Crystal record: Pt3GeS4 (Pmm2)

This crystal was built from Ni3GeS4 (I-42m) by rearranging the Ni and Ge atoms into a pattern of space group Pmm2, then replacing Ni by Pt.

Method
r2SCAN: meta-GGA DFT (our DFT code), gave the structure
HSE06: hybrid DFT (our DFT code), relaxed for itself
PBEsol: plane-wave DFT (our DFT code), relaxed for itself
SevenNet-l3i5: machine-learned potential, relaxed for itself

Computing times, on virtual CPUs of a shared Intel Xeon server
Method | k-points | One run
r2SCAN (our DFT code) | 11×6×8 | 4.5 min on 1 CPU
r2SCAN (VASP) | 11×6×8 | not given
PBEsol (our DFT code) | 11×6×8 | 2.6 min on 1 CPU
r2SCAN+rVV10 (our DFT code) | 11×6×8 | 2.4 min on 1 CPU
HSE06 (our DFT code) | 10×6×8 | 2.5 min on 8 CPUs
HISS (our DFT code) | 10×6×8 | 2.7 min on 8 CPUs
SevenNet-l3i5 | n/a | under 1 s on 1 CPU
One run is the wall time to compute the 8-atom cell from scratch, at fixed geometry with those k-points, plus any analysis of its bands, orbitals and charges, which differs between methods.

A machine-learned potential finds that this structure, once disturbed, distorts and gains at least 90 meV per atom. The formation energy's elemental references include the S8 molecule. HSE06 tends to make a metal's bands too wide and its moments too large, so a GGA is often nearer to measurement. The density of states is a broadened average over interpolated bands, and can be 20% or more from the value at the Fermi level itself.

Structure
The crystal is orthorhombic, Pmm2 (No. 25), with a = 3.731 Å, b = 7.064 Å, c = 5.807 Å. Its sites are S 2g (0, 0.228, 0.260), 1c (1/2, 0, 0.808), 1d (1/2, 1/2, 0.712); Pt 2h (1/2, 0.295, 0.014), 1a (0, 0, 0.580); Ge 1b (0, 1/2, 0.461).

Properties
Formation energy (eV/atom): r2SCAN gives −0.095, HSE06 gives −0.066, PBEsol gives −0.097, SevenNet-l3i5 gives −0.069
Volume per atom (Å³): r2SCAN gives 19.13, HSE06 gives 18.77, PBEsol gives 18.83, SevenNet-l3i5 gives 19.43
Density of states at E_F (states/eV per atom): r2SCAN gives 0.49, HSE06 gives 0.42, PBEsol gives 0.49
Highest phonon at Γ (cm⁻¹): PBEsol gives 364, SevenNet-l3i5 gives 317

It has no band gap in r2SCAN, and the states at the Fermi level are mainly Pt d and S p. It has none in HSE06 or HISS either.

Stability
At 0 K, PBEsol finds it unstable, with imaginary vibration at the zone centre (down to 26i cm⁻¹).